Sc6FeAg2 (Amm2)

The starting structure is a calculated one from the Alexandria database (agm005815429).

How was it computed?
Structure relaxed by PBEsol in the program VASP. Relaxed separately: r2SCAN-L (VASP).

Computing times, on virtual CPUs of a shared AMD EPYC server
Method | k-points | One run
PBEsol (VASP) | 8×5×5 | 2.1 min on 4 CPUs
r2SCAN-L (VASP) | 8×5×5 | 3.2 min on 16 CPUs
One run is the wall time to compute the 9-atom cell from scratch, at fixed geometry with those k-points, plus any analysis of its bands, orbitals and charges, which differs between methods.

A machine-learned potential finds that this structure, once disturbed, distorts and gains at least 18 meV per atom. The properties listed below are for a state with no moment on Fe. r2SCAN-L is an orbital-free form of r2SCAN, which takes the density's Laplacian in place of the kinetic energy density. The density of states is a broadened average over interpolated bands, and can be 20% or more from the value at the Fermi level itself.

Where are the atoms?
The crystal is orthorhombic (Amm2). Its primitive cell in POSCAR format:
Sc6FeAg2
1.0
3.4947 0 0
0 3.7348 -6.9319
0 3.7348 6.9319
Sc Fe Ag
6 1 2
Direct
0 0.9991 0.9991
0.5 0.6247 0.6247
0 0.8018 0.4039
0 0.4039 0.8018
0.5 0.4014 0.1574
0.5 0.1574 0.4014
0 0.3716 0.3716
0.5 0.0634 0.7318
0.5 0.7318 0.0634

What is known of its stability?
The machine-learned potential MACE-MPA-0 relaxes the crystal into a higher symmetry, or very nearly so.

What does the calculation predict?
Property | PBEsol | r2SCAN-L
Formation energy (eV/atom) | −0.147 | −0.079
Volume per atom (Å³) | 20.11 | 20.87
Density of states at E_F (states/eV per atom) | 1.54 | 1.52

It has no band gap in PBEsol, and the states at the Fermi level are mainly Sc d. PBEsol in the program GPAW has no result, as it didn't converge within the allowed steps. LDA in the program GPAW has no result, as it didn't converge within the allowed steps.